Computed properties of ScIn2Se4 (Imma)

ScIn2Se4 was built from ScIn2S4 (Imma) by replacing S by Se.

r2SCAN: meta-GGA DFT (VASP), gave the structure
PBEsol: plane-wave DFT (VASP), relaxed for itself
SevenNet-l3i5: machine-learned potential, relaxed for itself

Computing times, on virtual CPUs of a shared Intel Xeon server
Method | k-points | One run
r2SCAN (VASP) | 6×6×6 | not given
r2SCAN (GPAW) | 6×6×6 | 14 min on 8 CPUs
PBEsol (VASP) | 6×6×6 | not given
SevenNet-l3i5 | n/a | under 1 s on 1 CPU
One run is the wall time to compute the 14-atom cell from scratch, at fixed geometry with those k-points, plus any analysis of its bands, orbitals and charges, which differs between methods.

The density of states is a broadened average over interpolated bands, and can be 20% or more from the value at the Fermi level itself.

The crystal is orthorhombic (Imma). Its primitive cell in fractional coordinates:
a, b, c = 8.138, 8.138, 8.138 Å; α, β, γ = 120.39°, 120.65°, 89.1°
Se 0.7629 0.2428 0.5202
Se 0.2371 0.7572 0.4798
Se 0.2226 0.2428 0.9798
Se 0.7774 0.7572 0.0202
Se 0.7655 0.2513 0.9858
Se 0.2345 0.7487 0.0142
Se 0.7655 0.7797 0.5142
Se 0.2345 0.2203 0.4858
Sc 0 0.5 0
Sc 0 0 0.5
In 0.5 0 0.5
In 0 0 0
In 0.3719 0.6219 0.75
In 0.6281 0.3781 0.25

At 0 K, SevenNet-l3i5 finds no imaginary vibration at the zone centre.

Property | Method and value
Formation energy (eV/atom) | r2SCAN gives −1.061, PBEsol gives −0.864, SevenNet-l3i5 gives −0.909
Volume per atom (Å³) | r2SCAN gives 27.01, PBEsol gives 26.43, SevenNet-l3i5 gives 27.91
Bulk modulus (GPa) | SevenNet-l3i5 gives 44
Density of states within 0.4 eV of E_F (states/eV per atom) | r2SCAN gives 0.40, PBEsol gives 0.40

It has no band gap in r2SCAN, and the states at the Fermi level are mainly Sc d, In s and Se p.